Orthorhombic Co2Pt2CuNi from first principles

This crystal was built from CoPtNi (Imm2; itself made from Ni by substitution) by making a 2 + 2 superlattice of Ni and Cu (010) planes (on the ordered crystal's own axes).

How was it computed?
VASP relaxed the cell in PBEsol, with PBE PAW potentials (Co, Ni, Cu, Pt), a 500 eV cutoff, Gaussian smearing of 0.1 eV. A copy was also relaxed with the machine-learned potential PET-OMat-S.

Computing times, on virtual CPUs of a shared server
Method | k-points | One run
PBEsol (VASP) | 13×5×4 | 3.7 min on 12 CPUs
PET-OMat-S | n/a | under 1 s on 1 CPU
One run is the wall time to compute the 12-atom cell from scratch, at fixed geometry with those k-points, plus any analysis of its bands, orbitals and charges, which differs between methods.

The density of states is a broadened average over interpolated bands, and can be 20% or more from the value at the Fermi level itself. The spins were started parallel, and another order may lie lower. A review of the runs doubts the density of states, as the average over energy may be far from the value at the Fermi level itself, and can even change the other way.

What does the calculation predict?
Property | PBEsol | PET-OMat-S
Formation energy (eV/atom) | −0.047 | −0.060
Spin moment per atom (μB) | 0.83 | n/a
Volume per atom (Å³) | 12.27 | 12.78
Bulk modulus (GPa) | n/a | 188
Density of states within 0.4 eV of E_F (states/eV per atom) | 1.06 | n/a

It has no band gap in PBEsol.

What is known of its stability?
At 0 K, PET-OMat-S finds no imaginary vibration in a supercell of 48 atoms.

Where are the atoms?
The crystal is orthorhombic (Pmn21). Its primitive cell in POSCAR format:
Co2Pt2CuNi
1.0
0 2.638 0
0 0 7.1936
7.7619 0 0
Co Cu Ni Pt
4 2 2 4
Direct
0 0.9962 0.3368
0 0.5041 0.335
0.5 0.2538 0.8368
0.5 0.7459 0.835
0 0.0002 0.9971
0.5 0.2498 0.4971
0 0.4999 0.9953
0.5 0.7501 0.4953
0 0.9985 0.6687
0 0.5015 0.6672
0.5 0.2515 0.1687
0.5 0.7485 0.1672